Relaxed structures: InP

Biaxial strain was applied to InP in the (11-20) plane. Positive strain is tensile. The atoms and the rest of the lattice relaxed, so that the only stress is the imposed one.

InP (P63mc), -0.8% biaxial strain in the (11-20) plane, relaxed in r2SCAN (VASP):
{"group": "Cmc2_1", "cell": {"a": 4.192, "b": 7.162, "c": 6.789}, "sites": [["In", "4a", 0, 0.3337, 0.0008], ["P", "4a", 0, 0.3312, 0.6251]]}

InP (P63mc), -0.8% biaxial strain in the (11-20) plane, relaxed in PBEsol (Quantum ESPRESSO):
{"group": "Cmc2_1", "cell": {"a": 4.172, "b": 7.123, "c": 6.749}, "sites": [["In", "4a", 0, 0.3337, 0.0009], ["P", "4a", 0, 0.3311, 0.625]]}

InP (P63mc), -0.8% biaxial strain in the (11-20) plane, relaxed in WC (GPAW):
{"group": "Cmc2_1", "cell": {"a": 4.172, "b": 7.123, "c": 6.751}, "sites": [["In", "4a", 0, 0.3338, 0.0008], ["P", "4a", 0, 0.3311, 0.6251]]}

InP (P63mc), -1.6% biaxial strain in the (11-20) plane, relaxed in r2SCAN (VASP):
{"group": "Cmc2_1", "cell": {"a": 4.219, "b": 7.104, "c": 6.734}, "sites": [["In", "4a", 0, 0.3342, 0.0014], ["P", "4a", 0, 0.3288, 0.6245]]}

InP (P63mc), -1.6% biaxial strain in the (11-20) plane, relaxed in PBEsol (Quantum ESPRESSO):
{"group": "Cmc2_1", "cell": {"a": 4.2, "b": 7.065, "c": 6.695}, "sites": [["In", "4a", 0, 0.3345, 0.0015], ["P", "4a", 0, 0.3283, 0.6244]]}

InP (P63mc), -1.6% biaxial strain in the (11-20) plane, relaxed in WC (GPAW):
{"group": "Cmc2_1", "cell": {"a": 4.2, "b": 7.066, "c": 6.697}, "sites": [["In", "4a", 0, 0.3345, 0.0015], ["P", "4a", 0, 0.3283, 0.6244]]}

InP (P63mc), -2.4% biaxial strain in the (11-20) plane, relaxed in r2SCAN (VASP):
{"group": "Cmc2_1", "cell": {"a": 4.249, "b": 7.047, "c": 6.679}, "sites": [["In", "4a", 0, 0.335, 0.0021], ["P", "4a", 0, 0.3259, 0.6238]]}

InP (P63mc), -2.4% biaxial strain in the (11-20) plane, relaxed in PBEsol (Quantum ESPRESSO):
{"group": "Cmc2_1", "cell": {"a": 4.231, "b": 7.008, "c": 6.64}, "sites": [["In", "4a", 0, 0.3356, 0.0023], ["P", "4a", 0, 0.3249, 0.6236]]}

InP (P63mc), -2.4% biaxial strain in the (11-20) plane, relaxed in WC (GPAW):
{"group": "Cmc2_1", "cell": {"a": 4.231, "b": 7.009, "c": 6.642}, "sites": [["In", "4a", 0, 0.3356, 0.0022], ["P", "4a", 0, 0.325, 0.6237]]}

InP (P63mc), -2.4% biaxial strain in the (11-20) plane, other dimensions held, relaxed in r2SCAN (VASP):
{"group": "Cmc2_1", "cell": {"a": 4.168, "b": 7.047, "c": 6.679}, "sites": [["In", "4a", 0, 0.3344, 0.0012], ["P", "4a", 0, 0.329, 0.6247]]}

InP (P63mc), -2.4% biaxial strain in the (11-20) plane, other dimensions held, relaxed in PBEsol (Quantum ESPRESSO):
{"group": "Cmc2_1", "cell": {"a": 4.146, "b": 7.008, "c": 6.64}, "sites": [["In", "4a", 0, 0.3347, 0.0013], ["P", "4a", 0, 0.3286, 0.6246]]}

InP (P63mc), -2.4% biaxial strain in the (11-20) plane, other dimensions held, relaxed in WC (GPAW):
{"group": "Cmc2_1", "cell": {"a": 4.146, "b": 7.009, "c": 6.642}, "sites": [["In", "4a", 0, 0.3345, 0.0013], ["P", "4a", 0, 0.3288, 0.6246]]}
